Relaxed structures: AlB3N4

In AlB3N4, every Al atom was replaced by Sc, In or Sb. Each began in the structure of AlB3N4, and the atoms and the lattice relaxed within its symmetry.

AlB3N4 (Imm2), unstable to distortion according to a learned potential, relaxed in rVV10:
{"group": "Imm2", "cell": {"a": 2.652, "b": 13.174, "c": 4.723}, "sites": [["Al", "2b", 0, 0.5, 0.9799], ["B", "2a", 0, 0, 0.9834], ["B", "4d", 0, 0.2505, 0.6814], ["N", "2a", 0, 0, 0.6929], ["N", "2b", 0, 0.5, 0.6193], ["N", "4d", 0, 0.2486, 0.3475]]}

ScB3N4 (Imm2), unstable to distortion according to a learned potential, relaxed in rVV10:
{"group": "Imm2", "cell": {"a": 2.657, "b": 11.161, "c": 5.242}, "sites": [["B", "2a", 0, 0, 0.9638], ["B", "4d", 0, 0.2544, 0.7131], ["N", "2a", 0, 0, 0.6999], ["N", "2b", 0, 0.5, 0.5824], ["N", "4d", 0, 0.2398, 0.3538], ["Sc", "2b", 0, 0.5, 0.9535]]}

InB3N4 (Imm2), unstable to distortion according to a learned potential, relaxed in rVV10:
{"group": "Imm2", "cell": {"a": 2.694, "b": 12.891, "c": 5.199}, "sites": [["B", "2a", 0, 0, 0.9679], ["B", "4d", 0, 0.25, 0.7102], ["In", "2b", 0, 0.5, 0.9495], ["N", "2a", 0, 0, 0.7099], ["N", "2b", 0, 0.5, 0.5822], ["N", "4d", 0, 0.2476, 0.3517]]}

ScB3N4 (Imm2), held on the lattice of AlB3N4, relaxed in rVV10:
{"group": "Imm2", "cell": {"a": 2.652, "b": 13.172, "c": 4.723}, "sites": [["B", "2a", 0, 0, 0.9997], ["B", "4d", 0, 0.2496, 0.6754], ["N", "2a", 0, 0, 0.7204], ["N", "2b", 0, 0.5, 0.5999], ["N", "4d", 0, 0.2478, 0.3419], ["Sc", "2b", 0, 0.5, 0.9788]]}
